Relaxed structures: WMoN2

Shear strain was applied to WMoN2 between [010] and [100]. The strain is the decrease of the right angle between them, in hundredths of a radian. Indices refer to the conventional cell of the ordered crystal (Pmm2). On the hexagonal axes of the simpler crystal in which Mo and W aren't told apart, [010] is of the type <0001> and [100] is of the type <11-20>. Only the atoms relaxed in the strained cells.

WMoN2 (Pmm2), +2.25% shear strain between [010] and [100], relaxed in PBEsol (GPAW):
{"group": "P2", "cell": {"a": 2.845, "b": 4.926, "c": 2.85, "beta": 91.29}, "sites": [["Mo", "1d", 0.5, 0.5047, 0.5], ["N", "1a", 0, 0.6708, 0], ["N", "1c", 0.5, 0.1624, 0], ["W", "1b", 0, 0.9955, 0.5]]}

WMoN2 (Pmm2), +4.5% shear strain between [010] and [100], relaxed in PBEsol (GPAW):
{"group": "P2", "cell": {"a": 2.845, "b": 4.926, "c": 2.851, "beta": 92.58}, "sites": [["Mo", "1d", 0.5, 0.5039, 0.5], ["N", "1a", 0, 0.6711, 0], ["N", "1c", 0.5, 0.1627, 0], ["W", "1b", 0, 0.9956, 0.5]]}

WMoN2 (Pmm2), +6.75% shear strain between [010] and [100], relaxed in PBEsol (GPAW):
{"group": "P2", "cell": {"a": 2.846, "b": 4.926, "c": 2.852, "beta": 93.87}, "sites": [["Mo", "1d", 0.5, 0.5031, 0.5], ["N", "1a", 0, 0.6716, 0], ["N", "1c", 0.5, 0.1633, 0], ["W", "1b", 0, 0.9954, 0.5]]}
